Relaxed structures: Ba2CuGa3Al4

One point defect at a time was put into Ba2CuGa3Al4: Ga vacancy (4-fold site); Ga vacancy (5-fold site); Ba vacancy. The perfect cell has 30 atoms. Its lattice was held, and the atoms relaxed.

Ba2CuGa3Al4 (P-4m2), relaxed in r2SCAN:
{"group": "P-4m2", "cell": {"a": 4.481, "c": 11.018}, "sites": [["Al", "1c", 0.5, 0.5, 0.5], ["Al", "1d", 0, 0, 0.5], ["Al", "2g", 0, 0.5, 0.1172], ["Ba", "2g", 0, 0.5, 0.7535], ["Cu", "1a", 0, 0, 0], ["Ga", "1b", 0.5, 0.5, 0], ["Ga", "2g", 0, 0.5, 0.3651]]}

Ba2CuGa3Al4 (P-4m2), relaxed in PBEsol:
{"group": "P-4m2", "cell": {"a": 4.444, "c": 10.87}, "sites": [["Al", "1c", 0.5, 0.5, 0.5], ["Al", "1d", 0, 0, 0.5], ["Al", "2g", 0, 0.5, 0.1181], ["Ba", "2g", 0, 0.5, 0.7533], ["Cu", "1a", 0, 0, 0], ["Ga", "1b", 0.5, 0.5, 0], ["Ga", "2g", 0, 0.5, 0.3635]]}

Ba2CuGa3Al4 (P-4m2), relaxed in r2SCAN+rVV10:
{"group": "P-4m2", "cell": {"a": 4.463, "c": 10.975}, "sites": [["Al", "1c", 0.5, 0.5, 0.5], ["Al", "1d", 0, 0, 0.5], ["Al", "2g", 0, 0.5, 0.1174], ["Ba", "2g", 0, 0.5, 0.7536], ["Cu", "1a", 0, 0, 0], ["Ga", "1b", 0.5, 0.5, 0], ["Ga", "2g", 0, 0.5, 0.3647]]}

A neutral Ga vacancy (4-fold site) in Ba2CuGa3Al4 (P-4m2), 30-atom cell, relaxed in r2SCAN:
{"group": "C222", "cell": {"a": 6.337, "b": 19.012, "c": 11.018}, "sites": [["Al", "2c", 0, 0.5, 0.5], ["Al", "2d", 0, 0, 0.5], ["Al", "4h", 0, 0.1632, 0.5], ["Al", "4h", 0, 0.3366, 0.5], ["Al", "4k", 0.25, 0.25, 0.8686], ["Al", "8l", 0.2367, 0.0848, 0.0893], ["Ba", "4k", 0.25, 0.25, 0.2542], ["Ba", "8l", 0.2432, 0.4176, 0.7585], ["Cu", "2b", 0, 0.5, 0], ["Cu", "4g", 0, 0.1762, 0], ["Ga", "4g", 0, 0.3209, 0], ["Ga", "4k", 0.25, 0.25, 0.6285], ["Ga", "8l", 0.2467, 0.0817, 0.3599]]}

A neutral Ga vacancy (4-fold site) in Ba2CuGa3Al4 (P-4m2), 30-atom cell, relaxed in PBEsol:
{"group": "C222", "cell": {"a": 6.285, "b": 18.854, "c": 10.87}, "sites": [["Al", "2c", 0, 0.5, 0.5], ["Al", "2d", 0, 0, 0.5], ["Al", "4h", 0, 0.1623, 0.5], ["Al", "4h", 0, 0.3377, 0.5], ["Al", "4k", 0.25, 0.25, 0.8703], ["Al", "8l", 0.2158, 0.0785, 0.0848], ["Ba", "4k", 0.25, 0.25, 0.2529], ["Ba", "8l", 0.238, 0.4161, 0.7569], ["Cu", "2b", 0, 0.5, 0], ["Cu", "4g", 0, 0.177, 0], ["Ga", "4g", 0, 0.3263, 0], ["Ga", "4k", 0.25, 0.25, 0.6287], ["Ga", "8l", 0.2437, 0.0811, 0.3545]]}

A neutral Ga vacancy (4-fold site) in Ba2CuGa3Al4 (P-4m2), 30-atom cell, relaxed in r2SCAN+rVV10:
{"group": "C222", "cell": {"a": 6.312, "b": 18.935, "c": 10.975}, "sites": [["Al", "2c", 0, 0.5, 0.5], ["Al", "2d", 0, 0, 0.5], ["Al", "4h", 0, 0.1631, 0.5], ["Al", "4h", 0, 0.3368, 0.5], ["Al", "4k", 0.25, 0.25, 0.8686], ["Al", "8l", 0.2336, 0.0841, 0.0891], ["Ba", "4k", 0.25, 0.25, 0.254], ["Ba", "8l", 0.2423, 0.4174, 0.7585], ["Cu", "2b", 0, 0.5, 0], ["Cu", "4g", 0, 0.1766, 0], ["Ga", "4g", 0, 0.3216, 0], ["Ga", "4k", 0.25, 0.25, 0.6286], ["Ga", "8l", 0.2462, 0.0816, 0.3589]]}

A neutral Ga vacancy (5-fold site) in Ba2CuGa3Al4 (P-4m2), 30-atom cell, relaxed in r2SCAN:
29
Lattice="-4.4811 -4.4811 0 -8.9623 4.4811 0 0 0 -11.0184" pbc="T T T"
Cu -4.419 -4.247 -10.984
Ga -2.497 -2.284 -11.008
Cu -9.025 -0.234 -10.984
Ga -6.465 2.284 -11.008
Al -6.771 0.038 -9.783
Al -2.191 -0.038 -9.783
Al -11.203 0 -9.698
Ba -4.532 -2.202 -8.299
Ba -8.962 2.241 -8.257
Ba -4.431 2.202 -8.299
Ga -11.203 0 -7.028
Ga -6.752 0.036 -6.992
Ga -2.21 -0.036 -6.992
Al -6.722 -2.241 -5.521
Al -13.409 -0.001 -5.541
Al -8.997 0.001 -5.541
Al -4.481 0 -5.521
Al -11.193 2.204 -5.531
Al -6.732 2.278 -5.531
Ga -4.45 -2.267 -4.069
Ga -8.994 -2.214 -4.069
Ba -2.161 -0.084 -2.744
Ba -11.203 0 -2.669
Ba -6.801 0.084 -2.744
Al -4.569 -2.149 -1.437
Al -4.393 2.149 -1.437
Al -8.962 2.241 -0.73
Cu -4.481 0 -0.056
Ga -6.722 -2.241 -0.036

A neutral Ga vacancy (5-fold site) in Ba2CuGa3Al4 (P-4m2), 30-atom cell, relaxed in PBEsol:
29
Lattice="-4.4439 -4.4439 0 -8.888 4.4441 0 0 0 -10.8702" pbc="T T T"
Ga -2.476 -2.256 -10.863
Ga -6.412 2.256 -10.863
Cu -4.397 -4.212 -10.845
Cu -8.934 -0.231 -10.845
Al -11.11 0 -9.568
Al -6.703 0.033 -9.627
Al -2.185 -0.033 -9.627
Ba -4.486 -2.194 -8.169
Ba -8.888 2.222 -8.174
Ba -4.402 2.194 -8.169
Ga -11.11 0 -6.933
Ga -6.69 0.033 -6.924
Ga -2.198 -0.032 -6.924
Al -6.666 -2.222 -5.452
Al -4.444 0 -5.451
Al -8.908 0.055 -5.446
Al -11.047 2.2 -5.438
Al -6.728 2.244 -5.438
Al -8.868 4.389 -5.446
Ga -4.403 -2.259 -4.019
Ga -8.929 -2.185 -4.019
Ba -2.15 -0.076 -2.705
Ba -6.738 0.076 -2.705
Ba -11.11 0 -2.629
Al -4.538 -2.121 -1.431
Al -4.35 2.121 -1.431
Al -8.888 2.222 -0.776
Ga -6.666 -2.222 -0.02
Cu -4.444 0 -0.038

A neutral Ga vacancy (5-fold site) in Ba2CuGa3Al4 (P-4m2), 30-atom cell, relaxed in r2SCAN+rVV10:
29
Lattice="-4.463 -4.463 0 -8.9259 4.463 0 0 0 -10.9748" pbc="T T T"
Ga -2.488 -2.271 -10.965
Ga -6.438 2.271 -10.965
Cu -4.406 -4.228 -10.943
Cu -8.983 -0.235 -10.943
Al -11.157 0 -9.662
Al -6.74 0.036 -9.737
Al -2.186 -0.036 -9.737
Ba -4.512 -2.195 -8.262
Ba -4.414 2.195 -8.262
Ba -8.926 2.231 -8.236
Ga -11.157 0 -7.002
Ga -6.724 0.036 -6.97
Ga -2.202 -0.036 -6.97
Al -6.694 -2.231 -5.5
Al -13.356 -0.015 -5.514
Al -8.958 0.015 -5.514
Al -4.463 0 -5.5
Al -11.134 2.197 -5.504
Al -6.718 2.266 -5.504
Ga -4.429 -2.26 -4.053
Ga -8.959 -2.203 -4.053
Ba -2.15 -0.085 -2.732
Ba -11.157 0 -2.654
Ba -6.776 0.085 -2.732
Al -4.552 -2.136 -1.435
Al -4.374 2.136 -1.435
Al -8.926 2.231 -0.743
Ga -6.694 -2.231 -0.033
Cu -4.463 0 -0.05

A neutral Ba vacancy in Ba2CuGa3Al4 (P-4m2), 30-atom cell, relaxed in r2SCAN:
29
Lattice="-4.4811 -4.4811 0 -8.9623 4.4811 0 0 0 -11.0184" pbc="T T T"
Ga -6.722 -2.241 -10.983
Ga -11.297 2.027 -10.988
Ga -6.627 2.454 -10.988
Al -1.983 -0.151 -9.807
Al -6.98 0.151 -9.807
Al -11.203 0 -9.432
Ba -4.492 -2.194 -8.308
Ba -4.471 2.194 -8.308
Ga -6.778 0.038 -7.06
Ga -2.184 -0.038 -7.06
Ga -11.203 0 -6.898
Al -6.722 -2.241 -5.539
Al -4.481 0 -5.545
Al -8.935 0.061 -5.536
Al -6.788 2.208 -5.544
Al -11.137 2.273 -5.544
Al -8.99 4.42 -5.536
Ga -4.482 -2.236 -4.055
Ga -4.481 2.236 -4.055
Ga -8.962 2.241 -3.946
Ba -11.203 0 -2.816
Ba -6.747 0.024 -2.683
Ba -2.216 -0.024 -2.683
Al -4.515 -2.212 -1.332
Al -4.447 2.212 -1.332
Al -8.962 2.241 -1.087
Cu -4.481 0 -0.082
Cu -9.237 -0.104 -0.011
Cu -13.169 0.104 -0.011

A neutral Ba vacancy in Ba2CuGa3Al4 (P-4m2), 30-atom cell, relaxed in PBEsol:
29
Lattice="-4.4439 -4.4439 0 -8.888 4.4441 0 0 0 -10.8702" pbc="T T T"
Ga -11.19 2 -10.856
Ga -6.585 2.444 -10.856
Ga -6.666 -2.222 -10.822
Al -2.006 -0.144 -9.68
Al -6.882 0.144 -9.68
Al -11.11 0 -9.298
Ba -4.45 -2.186 -8.194
Ba -4.438 2.186 -8.194
Ga -6.713 0.034 -6.993
Ga -2.174 -0.034 -6.993
Ga -11.11 0 -6.79
Al -6.666 -2.222 -5.47
Al -4.444 0 -5.475
Al -6.717 2.177 -5.456
Al -11.059 2.267 -5.456
Al -8.847 0.045 -5.449
Al -8.929 4.399 -5.449
Ga -4.449 -2.212 -3.978
Ga -4.439 2.212 -3.978
Ga -8.888 2.222 -3.87
Ba -11.11 0 -2.79
Ba -6.687 0.02 -2.641
Ba -2.201 -0.02 -2.641
Al -4.479 -2.184 -1.32
Al -4.409 2.184 -1.32
Al -8.888 2.222 -1.127
Cu -9.146 -0.09 -0.027
Cu -4.444 0 -0.033
Cu -13.074 0.091 -0.027

A neutral Ba vacancy in Ba2CuGa3Al4 (P-4m2), 30-atom cell, relaxed in r2SCAN+rVV10:
29
Lattice="-4.463 -4.463 0 -8.9259 4.463 0 0 0 -10.9748" pbc="T T T"
Ga -6.694 -2.231 -10.936
Ga -11.246 2.014 -10.947
Ga -6.606 2.449 -10.947
Al -1.967 -0.155 -9.765
Al -6.959 0.155 -9.765
Al -11.157 0 -9.387
Ba -4.474 -2.183 -8.28
Ba -4.452 2.183 -8.28
Ga -6.751 0.037 -7.04
Ga -2.175 -0.037 -7.04
Ga -11.157 0 -6.868
Al -6.694 -2.231 -5.518
Al -4.463 0 -5.524
Al -8.896 0.059 -5.513
Al -6.759 2.197 -5.521
Al -11.093 2.266 -5.521
Al -8.956 4.404 -5.513
Ga -4.464 -2.226 -4.033
Ga -4.462 2.226 -4.033
Ga -8.926 2.231 -3.924
Ba -11.157 0 -2.808
Ba -6.718 0.024 -2.668
Ba -2.207 -0.024 -2.668
Al -4.497 -2.206 -1.328
Al -4.429 2.206 -1.328
Al -8.926 2.231 -1.097
Cu -4.463 0 -0.075
Cu -9.205 -0.097 -0.014
Cu -13.11 0.097 -0.014
